Relaxed structures: AlN

In AlN, every Al atom was replaced by B, Sc or Ga. Each began in the structure of AlN, and the atoms and the lattice relaxed within its symmetry.

GaN (P63mc), held on the lattice of AlN, relaxed in LDA (VASP):
{"group": "P6_3mc", "cell": {"a": 3.095, "c": 4.953}, "sites": [["Ga", "2b", "1/3", "2/3", 0.9999], ["N", "2b", "1/3", "2/3", 0.3801]]}
